Magnetic moments of CsCoNiF6 (Imma)

The starting structure is Materials Project mp-1228915.

VASP relaxed the atoms and the lattice in PBE+U, with PBE PAW potentials (F, Co, Ni_pv, Cs_sv), a 520 eV cutoff, Gaussian smearing of 0.05 eV, U = 3.32 eV on Co d, U = 6.2 eV on Ni d and 4×4×4 k-points along the computed cell's own vectors. r2SCAN was run once at that geometry, with no U, from the same starting spins. The spins are collinear and spin–orbit coupling is left out, so no moment has an orbital part. An atom's moment is the part within a sphere round it, so the atoms' moments needn't add up to the cell's. In a test, such moments on V to Ni lay typically 0.2 to 0.4 μB from measured ordered moments. In a test, a search of spin orders like the one below ended with antiparallel spins for three in four known antiferromagnets, and with parallel ones for seven in eight ferromagnets.

Computing times, on virtual CPUs of a shared server
Method | k-points | Work | Runs | Total CPU time
PBE+U (VASP) | 4×4×4 | 1 cell of 18 atoms, relaxed | 12 | 15 h
r2SCAN (VASP) | 4×4×4 | 1 cell of 18 atoms, fixed geometry | 1 | 11 h
A total includes any relaxation, mostly from another method's geometry, and further runs for band edges, spin states, other properties or references, whose cells and meshes can differ.

The PBE+U formation energy is against the pure elements, each relaxed by the same method but with no U on Co or Ni. It includes the fitted corrections of Wang et al. (2021) that the Materials Project uses: −0.462 eV for each F, −1.638 eV for each Co and −2.541 eV for each Ni. In a test on known compounds, such values lay typically 0.05 eV per atom from measured enthalpies, and over 0.18 in one case of ten. It doesn't show whether the crystal is stable against other compounds.

The crystal is orthorhombic (Imma). Its 18-atom cell in POSCAR format:
CsCoNiF6
1.0
-3.6765 3.698 5.1787
3.6765 -3.698 5.1787
3.6765 3.698 -5.1787
F Co Ni Cs
12 2 2 2
Direct
0.3188 0.0688 0.25
0.9269 0.6769 0.25
0.3272 0.6909 0.2599
0.931 0.0673 0.2401
0.3272 0.0673 0.6363
0.931 0.6909 0.8637
0.6812 0.9312 0.75
0.0731 0.3231 0.75
0.6728 0.3091 0.7401
0.069 0.9327 0.7599
0.6728 0.9327 0.3637
0.069 0.3091 0.1363
0 0 0
0.5 0 0.5
0 0 0.5
0 0.5 0
0.3702 0.6202 0.75
0.6298 0.3798 0.25

Spin moments in μB, in the same order of atoms:
PBE+U: 0.15 −0.03 0.10 0.10 0.10 0.10 0.15 −0.03 0.10 0.10 0.10 0.10 3.26 3.26 −1.82 −1.82 0.00 0.00
r2SCAN: 0.16 −0.06 0.09 0.09 0.09 0.09 0.16 −0.06 0.09 0.09 0.09 0.09 3.20 3.20 −1.68 −1.68 0.00 0.00

Property | Method and value
Net spin moment of the 18-atom cell | PBE+U gives 4.00 μB, r2SCAN gives 4.00 μB
Formation energy | PBE+U gives −2.513 eV/atom
Volume | PBE+U gives 15.65 Å³ per atom

In PBE+U the state given has antiparallel spins that don't cancel, and a gap at the computed k-points. Its spins started with sizes of 4 μB on Co and 3 μB on Ni. The crystal was first relaxed from a start with parallel spins, and two other patterns of signs were then tried at that geometry. The lower lay 47 meV per atom of Co or Ni below the first state, so it was relaxed in its turn and is the one given. The first had parallel spins, with a net moment of 12.00 μB for this cell. An order that wasn't tried may lie lower. The same was done from low starting moments on Co and Ni, which ended 52 meV per atom higher, with up to 1.8 μB on Co or Ni. The relaxation kept the symmetry of the atoms and their starting spins. Any distortions of under 0.02 Å were then averaged out.